Trigonal ScIn3S6 from first principles

This crystal was derived from ScIn3S6 (R3) by rearranging the Sc and In atoms into a pattern of space group R-3.

Structure relaxed by HSE06 in the program VASP. Also run on that structure: revTPSS (VASP). Relaxed separately: r2SCAN (VASP) and the machine-learned potential PET-MAD-S 1.6.

Computing times, on virtual CPUs of a shared Intel Xeon server
Method | k-points | One run
HSE06 (VASP) | 2×2×2 | 12 min on 16 CPUs
r2SCAN (VASP) | 4×4×4 | 3 min on 8 CPUs
revTPSS (VASP) | 4×4×4 | 6.7 min on 4 CPUs
TM (VASP) | 4×4×4 | 6.4 min on 4 CPUs
HSE12s (VASP) | 2×2×2 | 7.6 min on 16 CPUs
PET-MAD-S 1.6 | n/a | under 1 s on 1 CPU
One run is the wall time to compute the 20-atom cell from scratch, at fixed geometry with those k-points, plus any analysis of its bands, orbitals and charges, which differs between methods. Semilocal runs correct the energies, forces and stresses of HSE06 (VASP) for a coarse k-mesh, and a single run's time leaves them out.

The formation energy's elemental references include the S8 molecule. The HSE06 k-mesh is coarse, which can put its gap about 0.1 eV off.

{"space_group": "R-3 (No. 148, hexagonal axes)", "abc_angstrom": [6.557, 6.557, 35.189], "angles": [90, 90, 120], "sites": [["S", "18f", 0.0319, 0.3568, 0.2919], ["S", "18f", 0.0018, 0.2985, 0.1249], ["Sc", "6c", 0, 0, 0.3274], ["In", "6c", 0, 0, 0.1783], ["In", "6c", 0, 0, 0.072], ["In", "6c", 0, 0, 0.4272]]}

Sc has 6 S at 2.57 to 2.61 Å; In has 6 S at 2.55 to 2.72 Å.

Property | Method and value
Band gap (eV) | HSE06 gives 2.19, r2SCAN gives 1.66, revTPSS gives 1.41
Formation energy (eV/atom) | HSE06 gives −0.992, r2SCAN gives −1.099, PET-MAD-S 1.6 gives −1.121
Volume per atom (Å³) | HSE06 gives 21.84, r2SCAN gives 22.02, PET-MAD-S 1.6 gives 21.98
Bulk modulus (GPa) | PET-MAD-S 1.6 gives 81
Harmonic-mean electron mass (m_e) | r2SCAN gives 0.188
Harmonic-mean hole mass (m_e) | r2SCAN gives 0.96

In HSE06 the gap is indirect; the conduction edge is mainly In s and S s.

At 0 K, PET-MAD-S 1.6 finds no imaginary vibration in a supercell of 80 atoms.